Trigonal Na3PSe3S from first principles

This crystal was derived from Li3SbS4 (I-42m) by replacing 75% of the S by Se in an ordered pattern, then replacing Sb by P, then replacing Li by Na.

The geometry is from r2SCAN (our DFT code, 500 eV cutoff) under symmetry constraints. Single-point runs followed with the hybrid HSE06 (our DFT code). Values from PBEsol (our DFT code) follow a separate relaxation.

Computing times, on virtual CPUs of a shared AMD EPYC server
Method | k-points | One run
r2SCAN (our DFT code) | 5×5×6 | 1.7 min on 1 CPU
PBEsol (our DFT code) | 5×5×6 | 64 s on 1 CPU
mBEEF (VASP) | 5×5×6 | not given
PBEsol0 (VASP) | 3×3×3 | not given
HSE06 (our DFT code) | 3×3×3 | 49 s on 1 CPU
One run is the wall time to compute the 8-atom cell from scratch, at fixed geometry with those k-points, plus any analysis of its bands, orbitals and charges, which differs between methods.

An atom moved by 1.2 Å as the cell relaxed, so its bonds may not be those that it was built with. The cell's proportions changed by 75% as it relaxed. The formation energy's elemental references include orthorhombic P and the S8 molecule.

data_Na3PSe3S
_symmetry_space_group_name_H-M 'R3m'
_symmetry_Int_Tables_number 160
_cell_length_a 10.425
_cell_length_b 10.425
_cell_length_c 6.056
_cell_angle_alpha 90
_cell_angle_beta 90
_cell_angle_gamma 120
loop_
_atom_site_label
_atom_site_fract_x
_atom_site_fract_y
_atom_site_fract_z
Na1 0.3107 0.1554 0.0783
Se1 0.2167 0.4334 0.2352
S1 0 0 0.1113
P1 0 0 0.4481

At 0 K, r2SCAN finds no imaginary vibration at the zone centre.

Band gap (eV): r2SCAN gives 1.71, HSE06 gives 2.28, PBEsol gives 1.16
Formation energy (eV/atom): r2SCAN gives −0.952, PBEsol gives −0.788
Volume per atom (Å³): r2SCAN gives 23.75, PBEsol gives 23.11
Mean static permittivity: r2SCAN gives 10.7
Bulk modulus (GPa): PBEsol gives 23
Harmonic-mean electron mass (m_e): r2SCAN gives 0.584, PBEsol gives 0.548

In r2SCAN the gap is direct; the valence edge is mainly Se p; the conduction edge is mainly Se p and P s. The hybrid PBEsol0 in the program VASP disagrees on the band gap, giving 3.00 eV.

A sample of this composition has been made, with a cell that fits I-43m (Bo et al., 2016).